Crystal record: BeAg2SnTe2S2 (C2)

This crystal was built from BeAg2SnS4 (I-4) by replacing 50% of the S by Te in an ordered pattern.

HSE06: hybrid DFT (VASP), gave the structure
r2SCAN: meta-GGA DFT (VASP), relaxed for itself
PET-OMat-S: machine-learned potential, relaxed for itself
SCAN: meta-GGA DFT (VASP), at the HSE06 geometry

Computing times, on virtual CPUs of a shared Intel Xeon server
Method | k-points | One run
HSE06 (VASP) | 3×3×3 | 6.3 min on 8 CPUs
r2SCAN (VASP) | 7×7×7 | 3.5 min on 4 CPUs
SCAN (VASP) | 7×7×7 | 18 min on 1 CPU
r2SCANh (VASP) | 3×3×3 | 6.3 min on 8 CPUs
PET-OMat-S | n/a | under 1 s on 1 CPU
One run is the wall time to compute the 8-atom cell from scratch, at fixed geometry with those k-points, plus any analysis of its bands, orbitals and charges, which differs between methods. Semilocal runs correct the energies, forces and stresses of HSE06 (VASP) and r2SCANh (VASP) for a coarse k-mesh, and a single run's time leaves them out.

Spin-orbit coupling is left out of the properties listed below, though the crystal holds Te. The formation energy's elemental references include the S8 molecule. The HSE06 k-mesh is coarse, which can put its gap about 0.05 eV off.

The crystal is monoclinic, C2 (No. 5), with a = 8.606 Å, b = 11.058 Å, c = 5.886 Å, β = 133.1°. Its sites are Be 2a (0, 0.5226, 0); Te 4c (0.280, 0.8861, 0.013); S 4c (0.306, 0.1143, 0.574); Ag 2a (0, 0.0142, 0), 2b (0, 0.2186, 1/2); Sn 2b (0, 0.7438, 1/2). Be has 2 S at 2.09 and 2 Te at 2.47 Å; Ag has 2 S at 2.62 to 2.72 and 2 Te at 2.75 to 2.80 Å; Sn has 2 S at 2.45 and 2 Te at 2.73 Å.

At 0 K, PET-OMat-S finds no imaginary vibration in a supercell of 64 atoms. Its HSE06 energy of mixing from BeAg2SnS4 and BeAg2SnTe4 in the I-4 structure is +33 meV/atom.

Band gap (eV): HSE06 gives 1.39, r2SCAN gives 0.82, SCAN gives 0.76
Formation energy (eV/atom): HSE06 gives −0.381, r2SCAN gives −0.366, PET-OMat-S gives −0.304
Volume per atom (Å³): HSE06 gives 25.56, r2SCAN gives 25.46, PET-OMat-S gives 26.02
Bulk modulus (GPa): PET-OMat-S gives 43
Harmonic-mean hole mass (m_e): r2SCAN gives 0.28

In HSE06 the gap is direct. PBEsol in the program VASP disagrees on the band gap, giving 0.30 eV.